Relaxed structures: InBr3

In a sheet of InBr3, every Br atom was replaced by Cl or I. Each began in the structure of InBr3, and the atoms and the in-plane lattice relaxed within its symmetry.

A sheet of InBr3, relaxed in HSE06 (VASP):
8
Lattice="6.846 -0.002 0 -3.4212 5.9298 0 0 0 16.161" pbc="T T F"
Br 2.935 0.844 6.531
Br -0.735 2.965 6.531
Br 2.937 5.083 6.531
In 5.135 0.987 8.081
In -1.71 4.941 8.081
Br 0.488 0.845 9.63
Br 4.16 2.963 9.63
Br 0.489 5.084 9.63

A sheet of InBr3, relaxed in LDA (CP2K):
8
Lattice="6.6403 -0.002 0 -3.3184 5.7516 0 0 0 16.161" pbc="T T F"
Br 2.806 0.89 6.534
Br -0.631 2.876 6.534
Br 2.807 4.859 6.534
In 4.98 0.957 8.081
In -1.659 4.793 8.081
Br 0.515 0.891 9.627
Br 3.952 2.874 9.627
Br 0.516 4.86 9.627

A sheet of InCl3, relaxed in HSE06 (VASP):
8
Lattice="6.5105 -0.0019 0 -3.2536 5.6392 0 0 0 15.9636" pbc="T T F"
Cl 2.805 0.779 6.541
Cl -0.727 2.819 6.541
Cl 2.807 4.858 6.541
In 4.883 0.938 7.982
In -1.626 4.699 7.982
Cl 0.45 0.779 9.423
Cl 3.984 2.818 9.423
Cl 0.452 4.859 9.423

A sheet of InCl3, relaxed in LDA (CP2K):
8
Lattice="6.3135 -0.0019 0 -3.1551 5.4686 0 0 0 15.9636" pbc="T T F"
Cl 2.68 0.825 6.542
Cl -0.624 2.734 6.542
Cl 2.681 4.641 6.542
In 4.735 0.91 7.982
In -1.577 4.557 7.982
Cl 0.477 0.826 9.422
Cl 3.782 2.733 9.422
Cl 0.478 4.641 9.422

A sheet of InI3, relaxed in HSE06 (VASP):
8
Lattice="7.385 -0.0022 0 -3.6906 6.3967 0 0 0 16.4146" pbc="T T F"
I 3.154 0.932 6.516
I -0.768 3.198 6.516
I 3.155 5.462 6.516
In 5.539 1.064 8.207
In -1.845 5.33 8.207
I 0.539 0.933 9.899
I 4.462 3.196 9.899
I 0.54 5.463 9.899

A sheet of InI3, relaxed in LDA (CP2K):
8
Lattice="7.1479 -0.0021 0 -3.5721 6.1913 0 0 0 16.4146" pbc="T T F"
I 3.008 0.98 6.514
I -0.653 3.095 6.514
I 3.009 5.209 6.514
In 5.361 1.03 8.207
In -1.785 5.159 8.207
I 0.567 0.981 9.9
I 4.229 3.094 9.9
I 0.568 5.209 9.9

A sheet of InCl3, held on the lattice of InBr3, relaxed in HSE06 (VASP):
8
Lattice="6.8455 -0.002 0 -3.421 5.9294 0 0 0 16.161" pbc="T T F"
Cl 3.011 0.713 6.662
Cl -0.886 2.964 6.662
Cl 3.012 5.213 6.662
In 5.134 0.987 8.081
In -1.71 4.941 8.081
Cl 0.413 0.714 9.499
Cl 4.31 2.963 9.499
Cl 0.414 5.214 9.499

A sheet of InCl3, held on the lattice of InBr3, relaxed in LDA (CP2K):
8
Lattice="6.6405 -0.002 0 -3.3185 5.7518 0 0 0 16.161" pbc="T T F"
Cl 2.884 0.755 6.666
Cl -0.786 2.876 6.666
Cl 2.885 4.994 6.666
In 4.981 0.957 8.081
In -1.659 4.793 8.081
Cl 0.437 0.756 9.495
Cl 4.108 2.874 9.495
Cl 0.438 4.995 9.495
